Relaxed structures: Au2PbP2

In Au2PbP2, a fraction x of the Pb atoms was replaced by Si. Every composition used one cell of 10 atoms with 2 of these sites, and the atoms and the lattice relaxed.

Au2PbP2 (Cmcm), relaxed in PBE (GPAW):
{"group": "Cmcm", "cell": {"a": 3.304, "b": 11.586, "c": 11.393}, "sites": [["Au", "4a", 0, 0, 0], ["Au", "4c", 0, 0.2237, 0.75], ["P", "8f", 0, 0.2015, 0.5435], ["Pb", "4c", 0, 0.4765, 0.75]]}
